Relaxed structures: SiTe

The crystal structure of SiTe was changed from Cmc21 to rocksalt, NiAs type or zinc blende. The composition was held, and the atoms and the lattice relaxed within each structure's symmetry.

SiTe (Cmc21), relaxed in rev-vdW-DF2 (Quantum ESPRESSO):
{"group": "Cmc2_1", "cell": {"a": 3.88, "b": 14.351, "c": 4.079}, "sites": [["Si", "4a", 0, 0.0426, 0.5099], ["Te", "4a", 0, 0.3464, 0.8807]]}

SiTe (Fm-3m), relaxed in r2SCAN+rVV10 (VASP):
{"group": "Fm-3m", "cell": {"a": 5.76}, "sites": [["Si", "4a", 0, 0, 0], ["Te", "4b", 0, 0, 0.5]]}

SiTe (Fm-3m), relaxed in rev-vdW-DF2 (Quantum ESPRESSO):
{"group": "Fm-3m", "cell": {"a": 5.816}, "sites": [["Si", "4a", 0, 0, 0], ["Te", "4b", 0, 0, 0.5]]}

SiTe (Fm-3m), relaxed in LDA (GPAW):
{"group": "Fm-3m", "cell": {"a": 5.68}, "sites": [["Si", "4a", 0, 0, 0], ["Te", "4b", 0, 0, 0.5]]}

SiTe (P63/mmc), relaxed in r2SCAN+rVV10 (VASP):
{"group": "P6_3/mmc", "cell": {"a": 3.973, "c": 7.209}, "sites": [["Si", "2a", 0, 0, 0], ["Te", "2c", "1/3", "2/3", 0.25]]}

SiTe (P63/mmc), relaxed in rev-vdW-DF2 (Quantum ESPRESSO):
{"group": "P6_3/mmc", "cell": {"a": 4.001, "c": 7.244}, "sites": [["Si", "2a", 0, 0, 0], ["Te", "2c", "1/3", "2/3", 0.25]]}

SiTe (P63/mmc), relaxed in LDA (GPAW):
{"group": "P6_3/mmc", "cell": {"a": 3.895, "c": 7.122}, "sites": [["Si", "2a", 0, 0, 0], ["Te", "2c", "1/3", "2/3", 0.25]]}

SiTe (F-43m), unstable to distortion according to a learned potential, relaxed in r2SCAN+rVV10 (VASP):
{"group": "F-43m", "cell": {"a": 6.491}, "sites": [["Si", "4a", 0, 0, 0], ["Te", "4d", 0.25, 0.25, 0.75]]}

SiTe (F-43m), unstable to distortion according to a learned potential, relaxed in rev-vdW-DF2 (Quantum ESPRESSO):
{"group": "F-43m", "cell": {"a": 6.535}, "sites": [["Si", "4a", 0, 0, 0], ["Te", "4d", 0.25, 0.25, 0.75]]}

SiTe (F-43m), unstable to distortion according to a learned potential, relaxed in LDA (GPAW):
{"group": "F-43m", "cell": {"a": 6.371}, "sites": [["Si", "4a", 0, 0, 0], ["Te", "4d", 0.25, 0.25, 0.75]]}
